Relaxed structures: YBi2O4Cl

In YBi2O4Cl, every Y atom was replaced by La, Er or Lu. Each began in the structure of YBi2O4Cl, and the atoms and the lattice relaxed within its symmetry.

YBi2O4Cl (P4/mmm), relaxed in PBE+U (VASP):
{"group": "P4/mmm", "cell": {"a": 3.894, "c": 9.078}, "sites": [["Bi", "2h", 0.5, 0.5, 0.2766], ["Cl", "1b", 0, 0, 0.5], ["O", "4i", 0, 0.5, 0.1525], ["Y", "1a", 0, 0, 0]]}

YBi2O4Cl (P4/mmm), relaxed in PBE (CP2K):
{"group": "P4/mmm", "cell": {"a": 3.924, "c": 9.112}, "sites": [["Bi", "2h", 0.5, 0.5, 0.2768], ["Cl", "1b", 0, 0, 0.5], ["O", "4i", 0, 0.5, 0.1507], ["Y", "1a", 0, 0, 0]]}

LaBi2O4Cl (P4/mmm), relaxed in PBE+U (VASP):
{"group": "P4/mmm", "cell": {"a": 3.988, "c": 9.249}, "sites": [["Bi", "2h", 0.5, 0.5, 0.2813], ["Cl", "1b", 0, 0, 0.5], ["La", "1a", 0, 0, 0], ["O", "4i", 0, 0.5, 0.1639]]}

ErBi2O4Cl (P4/mmm), spin-polarized, relaxed in PBEsol (our DFT code):
{"group": "P4/mmm", "cell": {"a": 3.829, "c": 8.851}, "sites": [["Bi", "2h", 0.5, 0.5, 0.2818], ["Cl", "1b", 0, 0, 0.5], ["Er", "1a", 0, 0, 0], ["O", "4i", 0, 0.5, 0.1544]]}

LuBi2O4Cl (P4/mmm), relaxed in PBE+U (VASP):
{"group": "P4/mmm", "cell": {"a": 3.872, "c": 9.056}, "sites": [["Bi", "2h", 0.5, 0.5, 0.2757], ["Cl", "1b", 0, 0, 0.5], ["Lu", "1a", 0, 0, 0], ["O", "4i", 0, 0.5, 0.15]]}

LuBi2O4Cl (P4/mmm), relaxed in r2SCAN (VASP):
{"group": "P4/mmm", "cell": {"a": 3.838, "c": 8.949}, "sites": [["Bi", "2h", 0.5, 0.5, 0.2766], ["Cl", "1b", 0, 0, 0.5], ["Lu", "1a", 0, 0, 0], ["O", "4i", 0, 0.5, 0.1507]]}

LaBi2O4Cl (P4/mmm), held on the lattice of YBi2O4Cl, relaxed in PBE+U (VASP):
{"group": "P4/mmm", "cell": {"a": 3.894, "c": 9.078}, "sites": [["Bi", "2h", 0.5, 0.5, 0.2902], ["Cl", "1b", 0, 0, 0.5], ["La", "1a", 0, 0, 0], ["O", "4i", 0, 0.5, 0.1681]]}
